Relaxed structures: YCl

Sheets with different numbers of (0001) layers were taken from layered YCl, stacked as in the bulk. Each sheet stands free in vacuum, and its atoms and in-plane lattice relaxed.

YCl (R-3m), relaxed in r2SCAN+D3(BJ) (VASP):
{"group": "R-3m", "cell": {"a": 3.734, "c": 27.793}, "sites": [["Cl", "6c", 0, 0, 0.3868], ["Y", "6c", 0, 0, 0.2178]]}

YCl (R-3m), relaxed in rev-vdW-DF2 (Quantum ESPRESSO):
{"group": "R-3m", "cell": {"a": 3.692, "c": 27.973}, "sites": [["Cl", "6c", 0, 0, 0.3866], ["Y", "6c", 0, 0, 0.2172]]}

A sheet of YCl (R-3m), 1 layer, relaxed in r2SCAN+D3(BJ) (VASP):
4
Lattice="3.7272 0 0 -1.8636 3.2279 0 0 0 19.3455" pbc="T T F"
Cl 1.864 1.076 6.508
Y 0 2.152 8.248
Y 0 0 11.098
Cl 1.864 1.076 12.838

A sheet of YCl (R-3m), 1 layer, relaxed in rev-vdW-DF2 (Quantum ESPRESSO):
4
Lattice="3.6862 0 0 -1.8431 3.1923 0 0 0 19.3455" pbc="T T F"
Cl 1.843 1.064 6.492
Y 0 2.128 8.259
Y 0 0 11.086
Cl 1.843 1.064 12.853

A sheet of YCl (R-3m), 2 layers, relaxed in r2SCAN+D3(BJ) (VASP):
8
Lattice="3.7293 0 0 -1.8647 3.2297 0 0 0 28.6698" pbc="T T F"
Cl 1.865 1.077 6.517
Y 0 2.153 8.255
Y 0 0 11.103
Cl 1.865 1.077 12.834
Cl 0 0 15.836
Y 1.865 1.077 17.567
Y 0 2.153 20.415
Cl 0 0 22.153

A sheet of YCl (R-3m), 2 layers, relaxed in rev-vdW-DF2 (Quantum ESPRESSO):
8
Lattice="3.6886 0 0 -1.8443 3.1944 0 0 0 28.6698" pbc="T T F"
Cl 1.844 1.065 6.484
Y 0 2.13 8.25
Y 0 0 11.076
Cl 1.844 1.065 12.838
Cl 0 0 15.831
Y 1.844 1.065 17.594
Y 0 2.13 20.42
Cl 0 0 22.185
